Monoclinic CsAuTeSe2 from first principles

The starting structure is a calculated one, made by putting other elements into a structure from the Materials Project or the Crystallography Open Database and relaxing it with the learned potential PET-OMat.

We optimised the atoms and lattice with plane-wave PBEsol in VASP, keeping the symmetry. We then ran the hybrid HSE06 (VASP) on the result. For comparison we relaxed it with the machine-learned potential PET-OMat-S+D3(BJ).

Computing times, on virtual CPUs of a shared AMD EPYC server
Method | k-points | One run
PBEsol (VASP) | 4×4×4 | 4 min on 1 CPU
r2SCAN (VASP) | 4×4×4 | 2.7 min on 4 CPUs
OFR2 (VASP) | 4×4×4 | 3.4 min on 4 CPUs
HSE06 (VASP) | 3×3×3 | 7 min on 12 CPUs
HSE12 (VASP) | 3×3×3 | 8.7 min on 16 CPUs
PET-OMat-S+D3(BJ) | n/a | under 1 s on 1 CPU
One run is the wall time to compute the 10-atom cell from scratch, at fixed geometry with those k-points, plus any analysis of its bands, orbitals and charges, which differs between methods. Semilocal runs correct the energies, forces and stresses of HSE06 (VASP) and HSE12 (VASP) for a coarse k-mesh, and a single run's time leaves them out.

Spin-orbit coupling is left out of the properties listed below, though the crystal holds Te. The HSE06 k-mesh is coarse, which can put its gap about 0.05 eV off.

Method | Band gap (eV) | Formation energy (eV/atom) | Volume per atom (Å³) | Bulk modulus (GPa)
PBEsol | 0.52 | −0.455 | 31.88 | 17
HSE06 | 1.23 | n/a | n/a | n/a
PET-OMat-S+D3(BJ) | n/a | −0.458 | 32.48 | 18

In PBEsol the gap is indirect; the valence edge is mainly Se p and Te p; the conduction edge is mainly Se p, Te p and Au d. The hybrid HSE12 in the program VASP disagrees on the band gap, giving 2.32 eV. r2SCAN in the program VASP disagrees on the volume per atom, giving 35.38 Å³.

At 0 K, PBEsol finds no imaginary vibration at the zone centre, though r2SCAN in the program VASP finds a vibration that is very soft or unstable.

The crystal is monoclinic (C2/c). Its primitive cell in fractional coordinates:
a, b, c = 7.32, 7.32, 7.635 Å; α, β, γ = 98.23°, 98.23°, 124.96°
Se 0.7983 0.6321 0.0482
Se 0.2017 0.3679 0.9518
Se 0.3679 0.2017 0.4518
Se 0.6321 0.7983 0.5482
Te 0.208 0.792 0.25
Te 0.792 0.208 0.75
Cs 0.8533 0.1467 0.25
Cs 0.1467 0.8533 0.75
Au 0.5694 0.4306 0.25
Au 0.4306 0.5694 0.75